Relaxed structures: Mg2Ni3In

One point defect at a time was put into Mg2Ni3In: Ni vacancy; In vacancy; Mg-on-In antisite. The perfect cell has 36 atoms. Its lattice was held, and the atoms relaxed.

A neutral Ni vacancy in Mg2Ni3In (P63/mmc), 36-atom cell, relaxed in r2SCAN:
{"group": "C2", "cell": {"a": 15.303, "b": 8.835, "c": 9.439, "beta": 122.71}, "sites": [["In", "4c", 0.0758, 0.5997, 0.7259], ["In", "4c", 0.0822, 0.0793, 0.249], ["In", "4c", 0.2485, 0.5805, 0.2412], ["Mg", "4c", 0.0566, 0.4181, 0.1791], ["Mg", "4c", 0.0608, 0.25, 0.6815], ["Mg", "4c", 0.1088, 0.9219, 0.8282], ["Mg", "4c", 0.111, 0.7479, 0.315], ["Mg", "4c", 0.2308, 0.9196, 0.184], ["Mg", "4c", 0.2333, 0.7518, 0.6837], ["Ni", "2a", 0, 0.9021, 0], ["Ni", "4c", 0.0744, 0.672, 0.9884], ["Ni", "4c", 0.0766, 0.9952, 0.5033], ["Ni", "4c", 0.0899, 0.1768, 0.0004], ["Ni", "4c", 0.0914, 0.4783, 0.499], ["Ni", "4c", 0.1624, 0.4092, 0.9866], ["Ni", "4c", 0.1716, 0.2528, 0.5027], ["Ni", "4c", 0.2444, 0.4877, 0.4962], ["Ni", "4c", 0.249, 0.177, 0.0121]]}

A neutral Ni vacancy in Mg2Ni3In (P63/mmc), 36-atom cell, relaxed in PBEsol:
{"group": "C2", "cell": {"a": 15.243, "b": 8.801, "c": 9.414, "beta": 122.66}, "sites": [["In", "4c", 0.0755, 0.4344, 0.225], ["In", "4c", 0.0823, 0.9127, 0.7493], ["In", "4c", 0.2484, 0.4136, 0.7411], ["Mg", "4c", 0.0565, 0.2514, 0.6794], ["Mg", "4c", 0.0608, 0.0834, 0.1813], ["Mg", "4c", 0.1087, 0.7555, 0.3281], ["Mg", "4c", 0.1109, 0.5813, 0.8153], ["Mg", "4c", 0.2309, 0.7529, 0.6843], ["Mg", "4c", 0.2332, 0.5851, 0.1835], ["Ni", "2b", 0, 0.7361, 0.5], ["Ni", "4c", 0.0746, 0.5051, 0.4882], ["Ni", "4c", 0.077, 0.8273, 0.0034], ["Ni", "4c", 0.0896, 0.0101, 0.5004], ["Ni", "4c", 0.091, 0.3113, 0.999], ["Ni", "4c", 0.1621, 0.2434, 0.4856], ["Ni", "4c", 0.1718, 0.0854, 0.0029], ["Ni", "4c", 0.2445, 0.3211, 0.9961], ["Ni", "4c", 0.2492, 0.0102, 0.5122]]}

A neutral In vacancy in Mg2Ni3In (P63/mmc), 36-atom cell, relaxed in r2SCAN:
{"group": "R-3", "cell": {"a": 8.835, "c": 23.824}, "sites": [["In", "3b", 0, 0, 0.5], ["In", "6c", 0, 0, 0.1691], ["In", "6c", 0, 0, 0.3339], ["Mg", "18f", 0.0004, 0.6661, 0.8572], ["Mg", "18f", 0.0005, 0.6793, 0.9781], ["Ni", "18f", 0.0002, 0.1661, 0.9182], ["Ni", "18f", 0.007, 0.1868, 0.5836], ["Ni", "18f", 0.0075, 0.8197, 0.7486]]}

A neutral In vacancy in Mg2Ni3In (P63/mmc), 36-atom cell, relaxed in PBEsol:
{"group": "R-3", "cell": {"a": 8.801, "c": 23.777}, "sites": [["In", "3b", 0, 0, 0.5], ["In", "6c", 0, 0, 0.1683], ["In", "6c", 0, 0, 0.3338], ["Mg", "18f", 0.0002, 0.3209, 0.9782], ["Mg", "18f", 0.0005, 0.3346, 0.8573], ["Ni", "18f", 0.0004, 0.8341, 0.9189], ["Ni", "18f", 0.0065, 0.8206, 0.5835], ["Ni", "18f", 0.0071, 0.1863, 0.749]]}

A neutral Mg-on-In antisite in Mg2Ni3In (P63/mmc), 36-atom cell, relaxed in r2SCAN:
{"group": "R-3", "cell": {"a": 8.835, "c": 23.824}, "sites": [["In", "3b", 0, 0, 0.5], ["In", "6c", 0, 0, 0.1672], ["In", "6c", 0, 0, 0.3333], ["Mg", "3a", 0, 0, 0], ["Mg", "18f", 0.0001, 0.6693, 0.9771], ["Mg", "18f", 0.0001, 0.6665, 0.1904], ["Ni", "18f", 0.0001, 0.176, 0.917], ["Ni", "18f", 0.0021, 0.1813, 0.5835], ["Ni", "18f", 0.0022, 0.8203, 0.7498]]}

A neutral Mg-on-In antisite in Mg2Ni3In (P63/mmc), 36-atom cell, relaxed in PBEsol:
{"group": "R-3", "cell": {"a": 8.801, "c": 23.777}, "sites": [["In", "3b", 0, 0, 0.5], ["In", "6c", 0, 0, 0.1673], ["In", "6c", 0, 0, 0.3333], ["Mg", "3a", 0, 0, 0], ["Mg", "18f", 0.0001, 0.331, 0.9771], ["Mg", "18f", 0.0001, 0.3336, 0.1903], ["Ni", "18f", 0, 0.8245, 0.9169], ["Ni", "18f", 0.0021, 0.8214, 0.5835], ["Ni", "18f", 0.0022, 0.1814, 0.7498]]}
